Relaxed structures: Cd5S3Te2

Films of Cd5S3Te2 with (11-20) faces were cut to different thicknesses. Each has the bulk's composition, and bare surfaces. Indices refer to the conventional cell of the ordered crystal (R3m). The in-plane lattice was held at the bulk's, and all atoms relaxed.

Cd5S3Te2 (R3m), relaxed in HSE06:
{"group": "R3m", "cell": {"a": 4.347, "c": 53.471}, "sites": [["Cd", "3a", 0, 0, 0.1974], ["Cd", "3a", 0, 0, 0.4078], ["Cd", "3a", 0, 0, 0.5918], ["Cd", "3a", 0, 0, 0.8027], ["Cd", "3a", 0, 0, 0.9996], ["S", "3a", 0, 0, 0.1497], ["S", "3a", 0, 0, 0.5443], ["S", "3a", 0, 0, 0.7549], ["Te", "3a", 0, 0, 0.3548], ["Te", "3a", 0, 0, 0.947]]}

The (11-20) surface of Cd5S3Te2 (R3m), 4.3 Å film, relaxed in HSE06:
20
Lattice="18.0021 -0.0004 0 -1.0493 7.4552 0 0 0 15.1496" pbc="T T F"
Te 14.938 3.017 5.992
Te 0.165 6.346 6.023
S 11.784 0.011 6.515
S 4.456 1.887 6.54
S 7.605 4.676 6.54
Cd 17.318 3.929 7.125
Cd 2.584 7.083 7.164
Cd 14.051 0.708 7.264
Cd 6.743 2.478 7.279
Cd 9.883 5.276 7.299
Cd 10.408 1.548 7.851
Cd 13.526 4.436 7.886
Cd 6.218 6.205 7.87
Cd 17.842 0.201 8.025
Cd 3.108 3.355 7.985
S 8.13 0.948 8.61
S 11.259 3.739 8.635
S 3.932 5.615 8.61
Te 0.69 2.618 9.127
Te 14.413 6.745 9.157

The (11-20) surface of Cd5S3Te2 (R3m), 4.3 Å film, relaxed in PBEsol:
20
Lattice="17.8189 0.0027 0 -1.0374 7.3701 0 0 0 15.1496" pbc="T T F"
Te 14.789 2.981 5.992
Te 0.17 6.274 6.022
S 11.662 0.011 6.492
S 4.414 1.869 6.517
S 7.53 4.624 6.519
Cd 17.135 3.894 7.148
Cd 2.56 7.003 7.184
Cd 13.903 0.703 7.282
Cd 6.676 2.449 7.293
Cd 9.784 5.215 7.312
Cd 10.303 1.53 7.837
Cd 13.384 4.388 7.867
Cd 6.157 6.134 7.856
Cd 17.654 0.209 8.001
Cd 3.078 3.318 7.966
S 8.049 0.939 8.631
S 3.895 5.554 8.633
S 11.143 3.696 8.657
Te 0.689 2.589 9.128
Te 14.27 6.666 9.157

The (11-20) surface of Cd5S3Te2 (R3m), 4.3 Å film, relaxed in r2SCAN:
20
Lattice="17.9599 -0.0048 0 -1.0487 7.4505 0 0 0 15.1496" pbc="T T F"
Te 14.907 3.001 5.979
Te 0.158 6.349 6.011
S 11.765 -0.003 6.503
S 4.444 1.888 6.53
S 7.591 4.665 6.53
Cd 17.268 3.935 7.137
Cd 2.566 7.084 7.178
Cd 14.022 0.706 7.282
Cd 6.724 2.475 7.296
Cd 9.863 5.265 7.315
Cd 10.387 1.54 7.835
Cd 13.498 4.431 7.868
Cd 6.2 6.201 7.854
Cd 17.793 0.21 8.012
Cd 3.091 3.359 7.972
S 8.115 0.94 8.619
S 11.24 3.722 8.647
S 3.919 5.613 8.619
Te 0.682 2.624 9.138
Te 14.383 6.726 9.17

The (11-20) surface of Cd5S3Te2 (R3m), 6.4 Å film, relaxed in HSE06:
30
Lattice="18.0021 -0.0004 0 -1.0493 7.4552 0 0 0 17.2993" pbc="T T F"
Te 14.605 3.375 6.068
Te 0.174 6.456 6.086
S 11.511 0.214 6.507
S 4.48 1.856 6.531
S 7.489 4.765 6.531
Cd 17.236 3.929 6.713
Cd 13.884 0.822 6.79
Cd 2.759 6.954 6.93
Cd 6.835 2.429 6.975
Cd 9.85 5.325 6.98
S 8.065 0.971 8.65
Cd 10.616 1.305 8.65
Te 0.723 2.594 8.65
Cd 3.556 2.959 8.65
S 11.1 3.873 8.65
Cd 13.679 4.167 8.65
S 3.973 5.54 8.65
Cd 6.536 5.865 8.65
Te 14.387 6.912 8.65
Cd -0.755 7.251 8.65
Cd 6.835 2.429 10.324
Cd 9.85 5.325 10.319
Cd 2.759 6.954 10.369
Cd 13.884 0.822 10.51
Cd 17.236 3.929 10.586
S 11.511 0.214 10.792
S 4.48 1.856 10.769
S 7.489 4.765 10.768
Te 14.605 3.375 11.231
Te 0.174 6.456 11.213

The (11-20) surface of Cd5S3Te2 (R3m), 6.4 Å film, relaxed in PBEsol:
30
Lattice="17.8189 0.0027 0 -1.0374 7.3701 0 0 0 17.2993" pbc="T T F"
Te 14.451 3.347 6.081
Te 0.172 6.391 6.096
S 11.384 0.226 6.503
S 4.425 1.842 6.525
S 7.405 4.722 6.526
Cd 17.049 3.9 6.769
Cd 13.737 0.825 6.852
Cd 6.755 2.413 7.028
Cd 9.742 5.279 7.034
Cd 2.724 6.879 6.983
S 7.995 0.947 8.65
Cd 10.525 1.278 8.65
Te 0.732 2.548 8.65
Cd 3.536 2.908 8.65
S 10.999 3.815 8.65
Cd 13.555 4.092 8.65
S 3.951 5.458 8.65
Cd 6.488 5.785 8.65
Te 14.263 6.814 8.65
Cd -0.724 7.142 8.65
Cd 6.755 2.413 10.271
Cd 9.742 5.279 10.265
Cd 2.724 6.879 10.316
Cd 13.737 0.825 10.447
Cd 17.049 3.9 10.53
S 11.384 0.226 10.797
S 4.425 1.842 10.775
S 7.405 4.722 10.774
Te 14.451 3.347 11.219
Te 0.172 6.391 11.204

The (11-20) surface of Cd5S3Te2 (R3m), 6.4 Å film, relaxed in r2SCAN:
30
Lattice="17.9599 -0.0048 0 -1.0487 7.4505 0 0 0 17.2993" pbc="T T F"
Te 14.56 3.372 6.058
Te 0.171 6.456 6.076
S 11.478 0.214 6.497
S 4.465 1.855 6.523
S 7.468 4.762 6.522
Cd 17.181 3.934 6.733
Cd 13.849 0.826 6.814
Cd 6.816 2.432 6.998
Cd 9.825 5.325 7.003
Cd 2.746 6.953 6.952
S 8.052 0.956 8.65
Cd 10.601 1.292 8.65
Te 0.724 2.591 8.65
Cd 3.556 2.951 8.65
S 11.079 3.854 8.65
Cd 13.659 4.144 8.65
S 3.971 5.525 8.65
Cd 6.531 5.851 8.65
Te 14.363 6.895 8.65
Cd -0.734 7.235 8.65
Cd 6.816 2.432 10.301
Cd 9.825 5.325 10.296
Cd 2.746 6.953 10.347
Cd 13.849 0.826 10.485
Cd 17.181 3.934 10.566
S 11.478 0.214 10.802
S 4.465 1.855 10.777
S 7.468 4.762 10.777
Te 14.56 3.372 11.242
Te 0.171 6.456 11.223

The (11-20) surface of Cd5S3Te2 (R3m), 8.6 Å film, relaxed in HSE06:
40
Lattice="18.0021 -0.0004 0 -1.0493 7.4552 0 0 0 19.4489" pbc="T T F"
Te 14.639 3.337 5.887
Te 0.224 6.44 5.927
S 11.475 0.209 6.518
S 4.511 1.855 6.567
S 7.488 4.753 6.555
Cd 17.207 3.988 6.734
Cd 13.834 0.88 6.845
Cd 2.694 6.995 7.068
Cd 6.826 2.457 7.185
Cd 9.808 5.353 7.158
Cd 13.612 4.235 8.346
Cd -0.917 7.364 8.309
Cd 3.494 3.05 8.525
Cd 6.468 5.935 8.527
Cd 10.585 1.352 8.572
Te 0.686 2.647 8.668
S 11.09 3.89 8.737
S 3.932 5.598 8.747
Te 14.296 6.943 8.687
S 8.05 0.997 8.805
S 7.526 4.725 10.644
S 11.615 0.162 10.712
S 4.457 1.87 10.702
Te 14.821 3.215 10.762
Te 0.161 6.375 10.781
Cd 6.992 2.207 10.921
Cd 10.06 5.079 10.877
Cd 2.97 6.777 10.924
Cd 14.137 0.507 11.103
Cd -0.392 3.636 11.14
Cd 10.333 1.625 12.291
Cd 6.301 6.184 12.264
Cd 3.219 3.268 12.38
Cd 13.309 4.607 12.604
Cd 17.732 0.26 12.714
S 8.013 1.025 12.894
S 10.951 3.937 12.931
S 3.986 5.583 12.882
Te 0.748 2.712 13.522
Te 14.114 7.065 13.562

The (11-20) surface of Cd5S3Te2 (R3m), 8.6 Å film, relaxed in PBEsol:
40
Lattice="17.8189 0.0027 0 -1.0374 7.3701 0 0 0 19.4489" pbc="T T F"
Te 14.494 3.303 5.9
Te 0.23 6.369 5.94
S 11.349 0.216 6.528
S 4.461 1.84 6.576
S 7.41 4.702 6.565
Cd 17.018 3.964 6.804
Cd 13.681 0.894 6.926
Cd 2.654 6.924 7.134
Cd 9.697 5.309 7.232
Cd 6.744 2.442 7.259
Cd 13.484 4.178 8.34
Cd -0.901 7.267 8.305
Cd 3.462 3.005 8.539
Cd 6.409 5.859 8.537
Cd 10.488 1.333 8.585
Te 0.681 2.61 8.696
Te 14.162 6.858 8.718
S 7.978 0.976 8.83
S 10.99 3.839 8.76
S 3.899 5.523 8.769
S 7.459 4.661 10.619
S 11.509 0.154 10.689
S 4.418 1.838 10.68
Te 14.68 3.173 10.731
Te 0.162 6.295 10.753
Cd 6.928 2.174 10.911
Cd 9.969 5.018 10.864
Cd 2.943 6.69 10.91
Cd 14.002 0.493 11.109
Cd -0.382 3.582 11.144
Cd 10.216 1.624 12.217
Cd 6.225 6.127 12.19
Cd 3.172 3.239 12.315
Cd 13.162 4.579 12.523
Cd 17.537 0.279 12.645
S 7.928 1.017 12.884
S 10.83 3.902 12.921
S 3.942 5.525 12.872
Te 0.749 2.684 13.509
Te 13.975 6.988 13.549

The (11-20) surface of Cd5S3Te2 (R3m), 8.6 Å film, relaxed in r2SCAN:
40
Lattice="17.9599 -0.0048 0 -1.0487 7.4505 0 0 0 19.4489" pbc="T T F"
Te 14.599 3.33 5.872
Te 0.223 6.436 5.914
S 11.44 0.208 6.509
S 7.47 4.747 6.546
S 4.503 1.854 6.562
Cd 17.151 3.995 6.76
Cd 13.792 0.89 6.876
Cd 2.673 7 7.098
Cd 6.807 2.465 7.224
Cd 9.779 5.358 7.194
Cd 13.587 4.216 8.337
Cd -0.908 7.351 8.301
Cd 3.493 3.047 8.523
Cd 6.455 5.927 8.52
Cd 10.566 1.343 8.573
Te 0.686 2.643 8.672
S 11.068 3.875 8.748
Te 14.264 6.927 8.693
S 8.036 0.986 8.822
S 3.924 5.59 8.756
S 7.511 4.711 10.627
S 11.593 0.15 10.701
S 4.449 1.864 10.692
Te 14.788 3.201 10.756
Te 0.162 6.368 10.777
Cd 6.98 2.202 10.928
Cd 10.042 5.068 10.876
Cd 2.968 6.772 10.925
Cd 14.112 0.491 11.112
Cd -0.384 3.626 11.148
Cd 6.282 6.19 12.225
Cd 10.303 1.632 12.255
Cd 3.197 3.274 12.351
Cd 13.268 4.616 12.573
Cd 17.675 0.269 12.689
S 7.994 1.022 12.903
S 10.916 3.933 12.94
S 3.979 5.579 12.887
Te 0.748 2.71 13.535
Te 14.074 7.056 13.577
